Monoclinic FeCo3B4 from first principles

This crystal was modelled from FeNi3B4 (Cm; itself made from NiB by substitution) by replacing Ni by Co.

Method
PBEsol: plane-wave DFT (VASP), gave the structure
MACE-MPA-0: machine-learned potential, relaxed for itself

Computing times, on virtual CPUs of a shared server
Method | k-points | One run
PBEsol (VASP) | 10×10×11 | 4 min on 8 CPUs
MACE-MPA-0 | n/a | under 1 s on 1 CPU
One run is the wall time to compute the 8-atom cell from scratch, at fixed geometry with those k-points, plus any analysis of its bands, orbitals and charges, which differs between methods.

The density of states is a broadened average over interpolated bands, and can be 20% or more from the value at the Fermi level itself. Bulk FeCo3B4 was computed with parallel spins. At its relaxed geometry under PBEsol, one antiparallel start ends within 15 meV per magnetic atom, so the true order is left open.

Properties
Formation energy (eV/atom): PBEsol gives −0.452, MACE-MPA-0 gives −0.342
Spin moment per atom (μB): PBEsol gives 0.08
Volume per atom (Å³): PBEsol gives 7.60, MACE-MPA-0 gives 7.84
Bulk modulus (GPa): MACE-MPA-0 gives 246
Density of states at E_F (states/eV per atom): PBEsol gives 0.47

It has no band gap in PBEsol, and the states at the Fermi level are mainly Co d and Fe d.

Stability
At 0 K, MACE-MPA-0 finds no imaginary vibration in a supercell of 64 atoms.

Structure
data_FeCo3B4
_symmetry_space_group_name_H-M 'Cm'
_symmetry_Int_Tables_number 8
_cell_length_a 5.537
_cell_length_b 6.091
_cell_length_c 3.86
_cell_angle_alpha 90
_cell_angle_beta 110.97
_cell_angle_gamma 90
loop_
_atom_site_label
_atom_site_fract_x
_atom_site_fract_y
_atom_site_fract_z
B1 0.1619 0.2492 0.1472
B2 0.5915 0 0.8535
B3 0.0836 0 0.8486
Fe1 0.9435 0 0.2763
Co1 0.3063 0.2459 0.723
Co2 0.445 0 0.281